Relaxed structures: MnFe2Pd4Ni5

Biaxial strain was applied to MnFe2Pd4Ni5 in the (110) plane. Positive strain is tensile. The atoms and the rest of the lattice relaxed, so that the only stress is the imposed one.

MnFe2Pd4Ni5 (P4mm), -1.2% biaxial strain in the (110) plane, spin-polarized, relaxed in PBEsol (VASP):
{"group": "Cmm2", "cell": {"a": 5.185, "b": 5.301, "c": 10.562}, "sites": [["Fe", "2a", 0, 0, 0.3327], ["Fe", "2a", 0, 0, 0.9834], ["Mn", "2a", 0, 0, 0.6821], ["Ni", "2b", 0, 0.5, 0.3318], ["Ni", "2b", 0, 0.5, 0.6813], ["Ni", "2b", 0, 0.5, 0.9868], ["Ni", "4c", 0.25, 0.25, 0.8373], ["Pd", "4c", 0.25, 0.25, 0.159], ["Pd", "4c", 0.25, 0.25, 0.5046]]}

MnFe2Pd4Ni5 (P4mm), -2.4% biaxial strain in the (110) plane, spin-polarized, relaxed in PBEsol (VASP):
{"group": "Cmm2", "cell": {"a": 5.122, "b": 5.365, "c": 10.434}, "sites": [["Fe", "2a", 0, 0, 0.3327], ["Fe", "2a", 0, 0, 0.9831], ["Mn", "2a", 0, 0, 0.6825], ["Ni", "2b", 0, 0.5, 0.3318], ["Ni", "2b", 0, 0.5, 0.6816], ["Ni", "2b", 0, 0.5, 0.9864], ["Ni", "4c", 0.25, 0.25, 0.8372], ["Pd", "4c", 0.25, 0.25, 0.1589], ["Pd", "4c", 0.25, 0.25, 0.5049]]}

MnFe2Pd4Ni5 (P4mm), -3.6% biaxial strain in the (110) plane, spin-polarized, relaxed in PBEsol (VASP):
{"group": "Cmm2", "cell": {"a": 5.059, "b": 5.443, "c": 10.306}, "sites": [["Fe", "2a", 0, 0, 0.3327], ["Fe", "2a", 0, 0, 0.9827], ["Mn", "2a", 0, 0, 0.6828], ["Ni", "2b", 0, 0.5, 0.3319], ["Ni", "2b", 0, 0.5, 0.6821], ["Ni", "2b", 0, 0.5, 0.9859], ["Ni", "4c", 0.25, 0.25, 0.8372], ["Pd", "4c", 0.25, 0.25, 0.1587], ["Pd", "4c", 0.25, 0.25, 0.5051]]}

MnFe2Pd4Ni5 (P4mm), -3.6% biaxial strain in the (110) plane, other dimensions held, spin-polarized, relaxed in PBEsol (VASP):
{"group": "Cmm2", "cell": {"a": 5.059, "b": 5.248, "c": 10.306}, "sites": [["Fe", "2a", 0, 0, 0.3328], ["Fe", "2a", 0, 0, 0.983], ["Mn", "2a", 0, 0, 0.6827], ["Ni", "2b", 0, 0.5, 0.332], ["Ni", "2b", 0, 0.5, 0.6817], ["Ni", "2b", 0, 0.5, 0.9862], ["Ni", "4c", 0.25, 0.25, 0.8367], ["Pd", "4c", 0.25, 0.25, 0.1588], ["Pd", "4c", 0.25, 0.25, 0.5053]]}
